Relaxed structures: MgNiSn2

Films of MgNiSn2 with (100) faces were cut to different thicknesses. Each has the bulk's composition, and bare surfaces. Indices refer to the conventional cell of the ordered crystal (Cmmm). The in-plane lattice was held at the bulk's, and all atoms relaxed.

The (100) surface of MgNiSn2 (Cmmm), 4.6 Å film, relaxed in r2SCAN:
8
Lattice="3.078 0 0 0 11.9344 0 0 0 15.3023" pbc="T T F"
Mg 1.539 0 6.5
Sn 1.539 3.897 6.526
Sn 1.539 8.038 6.526
Ni 0 5.967 6.727
Ni 0 0 8.575
Sn 1.539 2.071 8.776
Mg 1.539 5.967 8.802
Sn 1.539 9.864 8.776

The (100) surface of MgNiSn2 (Cmmm), 4.6 Å film, relaxed in PBEsol:
8
Lattice="3.0455 0 0 0 11.8747 0 0 0 15.3023" pbc="T T F"
Mg 1.523 0 6.5
Sn 1.523 3.857 6.505
Sn 1.523 8.018 6.505
Ni 0 5.937 6.699
Ni 0 0 8.603
Sn 1.523 2.081 8.797
Mg 1.523 5.937 8.802
Sn 1.523 9.794 8.797

The (100) surface of MgNiSn2 (Cmmm), 6.9 Å film, relaxed in r2SCAN:
12
Lattice="3.078 0 0 0 11.9344 0 0 0 17.6046" pbc="T T F"
Sn 1.539 3.885 6.413
Sn 1.539 8.049 6.413
Mg 1.539 0 6.611
Ni 0 5.967 6.666
Ni 0 0 8.802
Sn 1.539 2.152 8.802
Mg 1.539 5.967 8.802
Sn 1.539 9.782 8.802
Ni 0 5.967 10.939
Mg 1.539 0 10.993
Sn 1.539 3.885 11.192
Sn 1.539 8.049 11.192

The (100) surface of MgNiSn2 (Cmmm), 6.9 Å film, relaxed in PBEsol:
12
Lattice="3.0455 0 0 0 11.8747 0 0 0 17.6046" pbc="T T F"
Sn 1.523 3.854 6.4
Sn 1.523 8.02 6.4
Mg 1.523 0 6.595
Ni 0 5.937 6.653
Ni 0 0 8.802
Sn 1.523 2.156 8.802
Mg 1.523 5.937 8.802
Sn 1.523 9.718 8.802
Mg 1.523 0 11.01
Ni 0 5.937 10.951
Sn 1.523 3.854 11.205
Sn 1.523 8.02 11.205

The (100) surface of MgNiSn2 (Cmmm), 9.2 Å film, relaxed in r2SCAN:
16
Lattice="3.078 0 0 0 11.9344 0 0 0 19.9069" pbc="T T F"
Sn 1.539 3.91 6.443
Sn 1.539 8.025 6.443
Mg 1.539 0 6.538
Ni 0 5.967 6.77
Ni 0 0 8.757
Sn 1.539 2.107 8.759
Sn 1.539 9.827 8.759
Mg 1.539 5.967 8.864
Mg 1.539 0 11.043
Sn 1.539 3.86 11.148
Ni 0 5.967 11.15
Sn 1.539 8.074 11.148
Ni 0 0 13.137
Mg 1.539 5.967 13.369
Sn 1.539 2.058 13.464
Sn 1.539 9.877 13.464

The (100) surface of MgNiSn2 (Cmmm), 9.2 Å film, relaxed in PBEsol:
16
Lattice="3.0455 0 0 0 11.8747 0 0 0 19.9069" pbc="T T F"
Sn 1.523 3.875 6.433
Sn 1.523 8 6.433
Mg 1.523 0 6.53
Ni 0 5.937 6.752
Ni 0 0 8.765
Sn 1.523 2.108 8.762
Sn 1.523 9.767 8.762
Mg 1.523 5.937 8.861
Mg 1.523 0 11.046
Sn 1.523 3.83 11.145
Ni 0 5.937 11.142
Sn 1.523 8.045 11.145
Ni 0 0 13.155
Mg 1.523 5.937 13.377
Sn 1.523 2.063 13.474
Sn 1.523 9.812 13.474

The (100) surface of MgNiSn2 (Cmmm), 11.5 Å film, relaxed in r2SCAN:
20
Lattice="3.078 0 0 0 11.9344 0 0 0 22.2092" pbc="T T F"
Sn 1.539 3.905 6.462
Sn 1.539 8.029 6.462
Mg 1.539 0 6.597
Ni 0 5.967 6.72
Ni 0 0 8.834
Sn 1.539 2.092 8.785
Mg 1.539 5.967 8.813
Sn 1.539 9.842 8.785
Mg 1.539 0 11.105
Sn 1.539 3.9 11.105
Ni 0 5.967 11.105
Sn 1.539 8.034 11.105
Ni 0 0 13.375
Sn 1.539 2.092 13.424
Mg 1.539 5.967 13.396
Sn 1.539 9.842 13.424
Ni 0 5.967 15.489
Mg 1.539 0 15.612
Sn 1.539 3.905 15.747
Sn 1.539 8.029 15.747

The (100) surface of MgNiSn2 (Cmmm), 11.5 Å film, relaxed in PBEsol:
20
Lattice="3.0455 0 0 0 11.8747 0 0 0 22.2092" pbc="T T F"
Sn 1.523 3.87 6.447
Sn 1.523 8.004 6.447
Mg 1.523 0 6.587
Ni 0 5.937 6.705
Ni 0 0 8.836
Sn 1.523 2.094 8.785
Mg 1.523 5.937 8.814
Sn 1.523 9.781 8.785
Mg 1.523 0 11.105
Sn 1.523 3.868 11.105
Ni 0 5.937 11.105
Sn 1.523 8.006 11.105
Ni 0 0 13.373
Sn 1.523 2.094 13.425
Mg 1.523 5.937 13.395
Sn 1.523 9.781 13.425
Ni 0 5.937 15.504
Mg 1.523 0 15.622
Sn 1.523 3.87 15.762
Sn 1.523 8.004 15.762
